Relaxed structures: TaMoSi2C4

In TaMoSi2C4, one Mo atom in 4 was replaced by Sc, Ga or W. All runs used one cell of 32 atoms, in which the atoms and the lattice relaxed.

TaMoSi2C4 (P3m1), relaxed in SOGGA (VASP):
{"group": "P3m1", "cell": {"a": 3.127, "c": 10.998}, "sites": [["C", "1a", 0, 0, 0.7465], ["C", "1b", "1/3", "2/3", 0.2487], ["C", "1c", "2/3", "1/3", 0.5191], ["C", "1c", "2/3", "1/3", 0.9716], ["Mo", "1c", "2/3", "1/3", 0.3285], ["Si", "1a", 0, 0, 0.5716], ["Si", "1c", "2/3", "1/3", 0.7994], ["Ta", "1b", "1/3", "2/3", 0.0626]]}

TaMoSi2C4 (P3m1), relaxed in r2SCAN+SOC (our DFT code):
{"group": "P3m1", "cell": {"a": 3.147, "c": 11.026}, "sites": [["C", "1a", 0, 0, 0.7472], ["C", "1b", "1/3", "2/3", 0.2475], ["C", "1c", "2/3", "1/3", 0.5203], ["C", "1c", "2/3", "1/3", 0.9723], ["Mo", "1c", "2/3", "1/3", 0.3274], ["Si", "1a", 0, 0, 0.5719], ["Si", "1c", "2/3", "1/3", 0.7999], ["Ta", "1b", "1/3", "2/3", 0.0615]]}

TaMoSi2C4 (P3m1), relaxed in HSEsol (our DFT code):
{"group": "P3m1", "cell": {"a": 3.121, "c": 10.952}, "sites": [["C", "1a", 0, 0, 0.2532], ["C", "1b", "1/3", "2/3", 0.7518], ["C", "1c", "2/3", "1/3", 0.0276], ["C", "1c", "2/3", "1/3", 0.4807], ["Mo", "1c", "2/3", "1/3", 0.6722], ["Si", "1a", 0, 0, 0.4283], ["Si", "1c", "2/3", "1/3", 0.2006], ["Ta", "1b", "1/3", "2/3", 0.9376]]}

TaMoSi2C4 (P3m1), relaxed in HSE06 (our DFT code):
{"group": "P3m1", "cell": {"a": 3.136, "c": 10.994}, "sites": [["C", "1a", 0, 0, 0.2531], ["C", "1b", "1/3", "2/3", 0.7518], ["C", "1c", "2/3", "1/3", 0.0276], ["C", "1c", "2/3", "1/3", 0.4804], ["Mo", "1c", "2/3", "1/3", 0.6724], ["Si", "1a", 0, 0, 0.4283], ["Si", "1c", "2/3", "1/3", 0.2006], ["Ta", "1b", "1/3", "2/3", 0.9378]]}

Sc substituting for Mo in TaMoSi2C4 (P3m1), 1 in 4, relaxed in r2SCAN (our DFT code):
{"group": "P3m1", "cell": {"a": 6.378, "c": 10.929}, "sites": [["C", "1a", 0, 0, 0.0233], ["C", "1a", 0, 0, 0.4692], ["C", "1b", "1/3", "2/3", 0.7414], ["C", "1c", "2/3", "1/3", 0.2527], ["C", "3d", 0.0031, 0.5016, 0.0255], ["C", "3d", 0.1678, 0.3355, 0.2516], ["C", "3d", 0.3462, 0.1731, 0.7531], ["C", "3d", 0.5, 0, 0.4823], ["Mo", "3d", 0.5025, 0.0049, 0.6801], ["Sc", "1a", 0, 0, 0.6681], ["Si", "1a", 0, 0, 0.2021], ["Si", "1c", "2/3", "1/3", 0.4309], ["Si", "3d", 0.0007, 0.5004, 0.1997], ["Si", "3d", 0.1658, 0.3316, 0.429], ["Ta", "1b", "1/3", "2/3", 0.9348], ["Ta", "3d", 0.335, 0.1675, 0.9406]]}

Sc substituting for Mo in TaMoSi2C4 (P3m1), 1 in 4, relaxed in PBEsol (our DFT code):
{"group": "P3m1", "cell": {"a": 6.347, "c": 10.916}, "sites": [["C", "1a", 0, 0, 0.0255], ["C", "1a", 0, 0, 0.47], ["C", "1b", "1/3", "2/3", 0.7427], ["C", "1c", "2/3", "1/3", 0.2529], ["C", "3d", 0.0026, 0.5013, 0.0255], ["C", "3d", 0.1679, 0.3359, 0.2522], ["C", "3d", 0.348, 0.174, 0.7521], ["C", "3d", 0.5001, 0.0002, 0.4829], ["Mo", "3d", 0.5022, 0.0044, 0.6782], ["Sc", "1a", 0, 0, 0.669], ["Si", "1a", 0, 0, 0.2034], ["Si", "1c", "2/3", "1/3", 0.4309], ["Si", "3d", 0.0005, 0.5003, 0.1999], ["Si", "3d", 0.1659, 0.3318, 0.4295], ["Ta", "1b", "1/3", "2/3", 0.9338], ["Ta", "3d", 0.3334, 0.1667, 0.9397]]}

Sc substituting for Mo in TaMoSi2C4 (P3m1), 1 in 4, relaxed in SOGGA (VASP):
{"group": "P3m1", "cell": {"a": 6.336, "c": 10.901}, "sites": [["C", "1a", 0, 0, 0.0264], ["C", "1a", 0, 0, 0.4697], ["C", "1b", "1/3", "2/3", 0.7425], ["C", "1c", "2/3", "1/3", 0.253], ["C", "3d", 0.0026, 0.5013, 0.0258], ["C", "3d", 0.168, 0.336, 0.2523], ["C", "3d", 0.3485, 0.1742, 0.7518], ["C", "3d", 0.5001, 0.0002, 0.4829], ["Mo", "3d", 0.5021, 0.0043, 0.6777], ["Sc", "1a", 0, 0, 0.6686], ["Si", "1a", 0, 0, 0.2039], ["Si", "1c", "2/3", "1/3", 0.4309], ["Si", "3d", 0.0005, 0.5003, 0.2001], ["Si", "3d", 0.166, 0.332, 0.4296], ["Ta", "1b", "1/3", "2/3", 0.9336], ["Ta", "3d", 0.3331, 0.1665, 0.9396]]}

Sc substituting for Mo in TaMoSi2C4 (P3m1), 1 in 4, relaxed in r2SCAN+SOC (our DFT code):
{"group": "P3m1", "cell": {"a": 6.375, "c": 10.933}, "sites": [["C", "1a", 0, 0, 0.0235], ["C", "1a", 0, 0, 0.4693], ["C", "1b", "1/3", "2/3", 0.7416], ["C", "1c", "2/3", "1/3", 0.2527], ["C", "3d", 0.0032, 0.5016, 0.0256], ["C", "3d", 0.1678, 0.3355, 0.2516], ["C", "3d", 0.3467, 0.1733, 0.7532], ["C", "3d", 0.5, 0.0001, 0.4823], ["Mo", "3d", 0.5024, 0.0049, 0.6799], ["Sc", "1a", 0, 0, 0.6683], ["Si", "1a", 0, 0, 0.2021], ["Si", "1c", "2/3", "1/3", 0.4308], ["Si", "3d", 0.0007, 0.5004, 0.1997], ["Si", "3d", 0.1658, 0.3316, 0.4289], ["Ta", "1b", "1/3", "2/3", 0.9346], ["Ta", "3d", 0.3349, 0.1675, 0.9406]]}

Sc substituting for Mo in TaMoSi2C4 (P3m1), 1 in 4, relaxed in HSEsol (our DFT code):
{"group": "P3m1", "cell": {"a": 6.339, "c": 10.829}, "sites": [["C", "1a", 0, 0, 0.0225], ["C", "1a", 0, 0, 0.4689], ["C", "1b", "1/3", "2/3", 0.7379], ["C", "1c", "2/3", "1/3", 0.2531], ["C", "3d", 0.0001, 0.5001, 0.4836], ["C", "3d", 0.0037, 0.5018, 0.0248], ["C", "3d", 0.1679, 0.3358, 0.2518], ["C", "3d", 0.3456, 0.1728, 0.7516], ["Mo", "3d", 0.5026, 0.0051, 0.6812], ["Sc", "1a", 0, 0, 0.6678], ["Si", "1a", 0, 0, 0.2034], ["Si", "1c", "2/3", "1/3", 0.4318], ["Si", "3d", 0.0007, 0.5004, 0.2003], ["Si", "3d", 0.166, 0.332, 0.4297], ["Ta", "1b", "1/3", "2/3", 0.9336], ["Ta", "3d", 0.3351, 0.1676, 0.94]]}

Sc substituting for Mo in TaMoSi2C4 (P3m1), 1 in 4, relaxed in HSE06 (our DFT code):
{"group": "P3m1", "cell": {"a": 6.368, "c": 10.878}, "sites": [["C", "1a", 0, 0, 0.0225], ["C", "1a", 0, 0, 0.4687], ["C", "1b", "1/3", "2/3", 0.7378], ["C", "1c", "2/3", "1/3", 0.253], ["C", "3d", 0.0002, 0.5001, 0.4833], ["C", "3d", 0.0036, 0.5018, 0.0249], ["C", "3d", 0.1679, 0.3357, 0.2517], ["C", "3d", 0.346, 0.173, 0.7519], ["Mo", "3d", 0.5025, 0.0051, 0.6814], ["Sc", "1a", 0, 0, 0.6677], ["Si", "1a", 0, 0, 0.2032], ["Si", "1c", "2/3", "1/3", 0.4316], ["Si", "3d", 0.0007, 0.5004, 0.2003], ["Si", "3d", 0.166, 0.332, 0.4295], ["Ta", "1b", "1/3", "2/3", 0.9339], ["Ta", "3d", 0.3352, 0.1676, 0.9402]]}

Ga substituting for Mo in TaMoSi2C4 (P3m1), 1 in 4, relaxed in r2SCAN (our DFT code):
{"group": "P3m1", "cell": {"a": 6.348, "c": 10.873}, "sites": [["C", "1a", 0, 0, 0.0238], ["C", "1a", 0, 0, 0.478], ["C", "1b", "1/3", "2/3", 0.7386], ["C", "1c", "2/3", "1/3", 0.2541], ["C", "3d", 0.001, 0.5005, 0.484], ["C", "3d", 0.0047, 0.5024, 0.0255], ["C", "3d", 0.1668, 0.3337, 0.2533], ["C", "3d", 0.3204, 0.1602, 0.7494], ["Ga", "1a", 0, 0, 0.6601], ["Mo", "3d", 0.5069, 0.0138, 0.681], ["Si", "1a", 0, 0, 0.2], ["Si", "1c", "2/3", "1/3", 0.4327], ["Si", "3d", 0.0001, 0.5, 0.1998], ["Si", "3d", 0.1669, 0.3338, 0.4301], ["Ta", "1b", "1/3", "2/3", 0.9319], ["Ta", "3d", 0.3365, 0.1682, 0.9398]]}

Ga substituting for Mo in TaMoSi2C4 (P3m1), 1 in 4, relaxed in PBEsol (our DFT code):
{"group": "P3m1", "cell": {"a": 6.323, "c": 10.853}, "sites": [["C", "1a", 0, 0, 0.0258], ["C", "1a", 0, 0, 0.4769], ["C", "1b", "1/3", "2/3", 0.7377], ["C", "1c", "2/3", "1/3", 0.2544], ["C", "3d", 0.0009, 0.5005, 0.4853], ["C", "3d", 0.0039, 0.502, 0.0249], ["C", "3d", 0.1672, 0.3343, 0.2536], ["C", "3d", 0.3195, 0.1597, 0.7492], ["Ga", "1a", 0, 0, 0.6582], ["Mo", "3d", 0.507, 0.0141, 0.681], ["Si", "1a", 0, 0, 0.2014], ["Si", "1c", "2/3", "1/3", 0.4333], ["Si", "3d", 0.1673, 0.3345, 0.4305], ["Si", "3d", 0.5001, 0.0002, 0.1998], ["Ta", "1b", "1/3", "2/3", 0.93], ["Ta", "3d", 0.3342, 0.1671, 0.9392]]}

Ga substituting for Mo in TaMoSi2C4 (P3m1), 1 in 4, relaxed in SOGGA (VASP):
{"group": "P3m1", "cell": {"a": 6.313, "c": 10.831}, "sites": [["C", "1a", 0, 0, 0.0261], ["C", "1a", 0, 0, 0.4765], ["C", "1b", "1/3", "2/3", 0.7365], ["C", "1c", "2/3", "1/3", 0.2548], ["C", "3d", 0.001, 0.5005, 0.4857], ["C", "3d", 0.0043, 0.5021, 0.0251], ["C", "3d", 0.1672, 0.3345, 0.2538], ["C", "3d", 0.3179, 0.159, 0.7485], ["Ga", "1a", 0, 0, 0.6571], ["Mo", "3d", 0.5073, 0.0145, 0.6813], ["Si", "1a", 0, 0, 0.2017], ["Si", "1c", "2/3", "1/3", 0.4337], ["Si", "3d", 0.1673, 0.3347, 0.4306], ["Si", "3d", 0.5001, 0.0002, 0.2], ["Ta", "1b", "1/3", "2/3", 0.9293], ["Ta", "3d", 0.3343, 0.1671, 0.939]]}

Ga substituting for Mo in TaMoSi2C4 (P3m1), 1 in 4, relaxed in r2SCAN+SOC (our DFT code):
{"group": "P3m1", "cell": {"a": 6.345, "c": 10.874}, "sites": [["C", "1a", 0, 0, 0.0238], ["C", "1a", 0, 0, 0.4779], ["C", "1b", "1/3", "2/3", 0.7382], ["C", "1c", "2/3", "1/3", 0.2541], ["C", "3d", 0.001, 0.5005, 0.484], ["C", "3d", 0.0049, 0.5024, 0.0255], ["C", "3d", 0.1668, 0.3337, 0.2534], ["C", "3d", 0.32, 0.16, 0.7495], ["Ga", "1a", 0, 0, 0.66], ["Mo", "3d", 0.5071, 0.0142, 0.681], ["Si", "1a", 0, 0, 0.1999], ["Si", "1c", "2/3", "1/3", 0.4326], ["Si", "3d", 0.0001, 0.5001, 0.1998], ["Si", "3d", 0.1669, 0.3338, 0.43], ["Ta", "1b", "1/3", "2/3", 0.9318], ["Ta", "3d", 0.3366, 0.1683, 0.9399]]}

Ga substituting for Mo in TaMoSi2C4 (P3m1), 1 in 4, relaxed in HSE06 (our DFT code):
{"group": "P3m1", "cell": {"a": 6.347, "c": 10.798}, "sites": [["C", "1a", 0, 0, 0.0198], ["C", "1a", 0, 0, 0.4763], ["C", "1b", "1/3", "2/3", 0.7354], ["C", "1c", "2/3", "1/3", 0.2552], ["C", "3d", 0.0013, 0.5007, 0.4863], ["C", "3d", 0.0069, 0.5035, 0.0252], ["C", "3d", 0.1668, 0.3337, 0.2534], ["C", "3d", 0.3184, 0.1592, 0.7455], ["Ga", "1a", 0, 0, 0.6578], ["Mo", "3d", 0.5071, 0.0142, 0.6846], ["Si", "1a", 0, 0, 0.1995], ["Si", "1c", "2/3", "1/3", 0.4343], ["Si", "3d", 0.0005, 0.5003, 0.2008], ["Si", "3d", 0.1669, 0.3338, 0.431], ["Ta", "1b", "1/3", "2/3", 0.9317], ["Ta", "3d", 0.3409, 0.1705, 0.9393]]}

W substituting for Mo in TaMoSi2C4 (P3m1), 1 in 4, relaxed in r2SCAN (our DFT code):
{"group": "P3m1", "cell": {"a": 6.294, "c": 11.026}, "sites": [["C", "1a", 0, 0, 0.0284], ["C", "1a", 0, 0, 0.4838], ["C", "1b", "1/3", "2/3", 0.7668], ["C", "1c", "2/3", "1/3", 0.2534], ["C", "3d", 0.0002, 0.5001, 0.4786], ["C", "3d", 0.1664, 0.3328, 0.2528], ["C", "3d", 0.345, 0.1725, 0.7468], ["C", "3d", 0.5043, 0.0086, 0.0276], ["Mo", "3d", 0.0142, 0.5071, 0.6703], ["Si", "1a", 0, 0, 0.1994], ["Si", "1c", "2/3", "1/3", 0.4278], ["Si", "3d", 0.1667, 0.3333, 0.4282], ["Si", "3d", 0.5008, 0.0015, 0.2003], ["Ta", "1b", "1/3", "2/3", 0.9478], ["Ta", "3d", 0.3293, 0.1646, 0.9356], ["W", "1a", 0, 0, 0.6803]]}

W substituting for Mo in TaMoSi2C4 (P3m1), 1 in 4, relaxed in PBEsol (our DFT code):
{"group": "P3m1", "cell": {"a": 6.266, "c": 11.011}, "sites": [["C", "1a", 0, 0, 0.0278], ["C", "1a", 0, 0, 0.4846], ["C", "1b", "1/3", "2/3", 0.7657], ["C", "1c", "2/3", "1/3", 0.2539], ["C", "3d", 0.0001, 0.5001, 0.4796], ["C", "3d", 0.1664, 0.3327, 0.2532], ["C", "3d", 0.3449, 0.1725, 0.7465], ["C", "3d", 0.5044, 0.0087, 0.028], ["Mo", "3d", 0.0137, 0.5068, 0.6699], ["Si", "1a", 0, 0, 0.1993], ["Si", "1c", "2/3", "1/3", 0.4283], ["Si", "3d", 0.1667, 0.3333, 0.4284], ["Si", "3d", 0.5007, 0.0014, 0.2006], ["Ta", "1b", "1/3", "2/3", 0.947], ["Ta", "3d", 0.3302, 0.1651, 0.9348], ["W", "1a", 0, 0, 0.6785]]}

W substituting for Mo in TaMoSi2C4 (P3m1), 1 in 4, relaxed in SOGGA (VASP):
{"group": "P3m1", "cell": {"a": 6.254, "c": 10.999}, "sites": [["C", "1a", 0, 0, 0.028], ["C", "1a", 0, 0, 0.4848], ["C", "1b", "1/3", "2/3", 0.7659], ["C", "1c", "2/3", "1/3", 0.2541], ["C", "3d", 0.0001, 0.5, 0.4796], ["C", "3d", 0.1663, 0.3327, 0.2534], ["C", "3d", 0.3463, 0.1731, 0.746], ["C", "3d", 0.5046, 0.0091, 0.0285], ["Mo", "3d", 0.0142, 0.5071, 0.6693], ["Si", "1a", 0, 0, 0.1994], ["Si", "1c", "2/3", "1/3", 0.4282], ["Si", "3d", 0.1666, 0.3331, 0.4285], ["Si", "3d", 0.5007, 0.0013, 0.2009], ["Ta", "1b", "1/3", "2/3", 0.9474], ["Ta", "3d", 0.3303, 0.1651, 0.9344], ["W", "1a", 0, 0, 0.6787]]}

W substituting for Mo in TaMoSi2C4 (P3m1), 1 in 4, relaxed in r2SCAN+SOC (our DFT code):
{"group": "P3m1", "cell": {"a": 6.293, "c": 11.023}, "sites": [["C", "1a", 0, 0, 0.0286], ["C", "1a", 0, 0, 0.484], ["C", "1b", "1/3", "2/3", 0.7661], ["C", "1c", "2/3", "1/3", 0.2533], ["C", "3d", 0.0001, 0.5001, 0.4786], ["C", "3d", 0.1664, 0.3329, 0.2528], ["C", "3d", 0.3452, 0.1726, 0.747], ["C", "3d", 0.5042, 0.0083, 0.0274], ["Mo", "3d", 0.0136, 0.5068, 0.6703], ["Si", "1a", 0, 0, 0.1996], ["Si", "1c", "2/3", "1/3", 0.4278], ["Si", "3d", 0.1666, 0.3332, 0.4282], ["Si", "3d", 0.5007, 0.0014, 0.2002], ["Ta", "1b", "1/3", "2/3", 0.9473], ["Ta", "3d", 0.329, 0.1645, 0.9357], ["W", "1a", 0, 0, 0.6808]]}

W substituting for Mo in TaMoSi2C4 (P3m1), 1 in 4, relaxed in HSEsol (our DFT code):
{"group": "P3m1", "cell": {"a": 6.245, "c": 10.943}, "sites": [["C", "1a", 0, 0, 0.0272], ["C", "1a", 0, 0, 0.485], ["C", "1b", "1/3", "2/3", 0.7686], ["C", "1c", "2/3", "1/3", 0.254], ["C", "3d", 0.0003, 0.5002, 0.4795], ["C", "3d", 0.1663, 0.3326, 0.2531], ["C", "3d", 0.3494, 0.1747, 0.7446], ["C", "3d", 0.5053, 0.0106, 0.0275], ["Mo", "3d", 0.0167, 0.5084, 0.6696], ["Si", "1a", 0, 0, 0.1993], ["Si", "1c", "2/3", "1/3", 0.4283], ["Si", "3d", 0.1665, 0.3329, 0.4286], ["Si", "3d", 0.5009, 0.0017, 0.2009], ["Ta", "1b", "1/3", "2/3", 0.9493], ["Ta", "3d", 0.3292, 0.1646, 0.9342], ["W", "1a", 0, 0, 0.6823]]}

W substituting for Mo in TaMoSi2C4 (P3m1), 1 in 4, relaxed in HSE06 (our DFT code):
{"group": "P3m1", "cell": {"a": 6.276, "c": 10.989}, "sites": [["C", "1a", 0, 0, 0.0276], ["C", "1a", 0, 0, 0.4848], ["C", "1b", "1/3", "2/3", 0.7683], ["C", "1c", "2/3", "1/3", 0.2539], ["C", "3d", 0.0003, 0.5002, 0.4792], ["C", "3d", 0.1663, 0.3327, 0.253], ["C", "3d", 0.3493, 0.1747, 0.7447], ["C", "3d", 0.5051, 0.0103, 0.0275], ["Mo", "3d", 0.0164, 0.5082, 0.6697], ["Si", "1a", 0, 0, 0.1995], ["Si", "1c", "2/3", "1/3", 0.4281], ["Si", "3d", 0.1665, 0.3329, 0.4286], ["Si", "3d", 0.5009, 0.0017, 0.2008], ["Ta", "1b", "1/3", "2/3", 0.9492], ["Ta", "3d", 0.3289, 0.1645, 0.9345], ["W", "1a", 0, 0, 0.6828]]}
